Tetragonal Ca2FeSbO6 from first principles

This crystal was built from Ca2TiNbO6 (P4/mmm; itself made from SrTiO3 by substitution) by replacing Ti by Fe, then replacing Nb by Sb.

VASP relaxed the cell in PBE, with PBE PAW potentials (O, Ca_sv, Fe, Sb), a 520 eV cutoff, Gaussian smearing of 0.1 eV. That geometry also served for LAK (VASP). A copy was also relaxed with the machine-learned potential SevenNet-0.

Computing times, on virtual CPUs of a shared server
Method | k-points | One run
PBE (VASP) | 8×8×4 | 2.7 min on 6 CPUs
LAK (VASP) | 8×8×4 | 18 min on 4 CPUs
SevenNet-0 | n/a | under 1 s on 1 CPU
One run is the wall time to compute the 10-atom cell from scratch, at fixed geometry with those k-points, plus any analysis of its bands, orbitals and charges, which differs between methods.

A machine-learned potential finds that this structure, once disturbed, distorts and gains at least 110 meV per atom. The density of states is a broadened average over interpolated bands, and can be 20% or more from the value at the Fermi level itself. PBE often misses the gap of magnetic compounds like this one. The spins were started parallel, and another order may lie lower.

Method | Formation energy (eV/atom) | Spin moment per atom (μB) | Volume per atom (Å³) | Density of states at E_F (states/eV per atom)
PBE | −1.979 | 0.38 | 12.32 | 0.30
SevenNet-0 | n/a | n/a | 12.49 | n/a
LAK | n/a | 0.48 | n/a | 0.08

It has no band gap in PBE, and the states at the Fermi level are mainly Fe d.

At 0 K, SevenNet-0 finds it unstable against strain.

The crystal is tetragonal (P4/mmm). Its primitive cell in extended XYZ format, in Å:
10
Lattice="3.8993 0 0 0 3.8993 0 0 0 8.1027" pbc="T T T"
O 0 1.95 0
O 1.95 0 0
O 1.95 1.95 6.024
O 0 1.95 4.051
O 1.95 0 4.051
O 1.95 1.95 2.078
Ca 0 0 6.396
Ca 0 0 1.707
Fe 1.95 1.95 0
Sb 1.95 1.95 4.051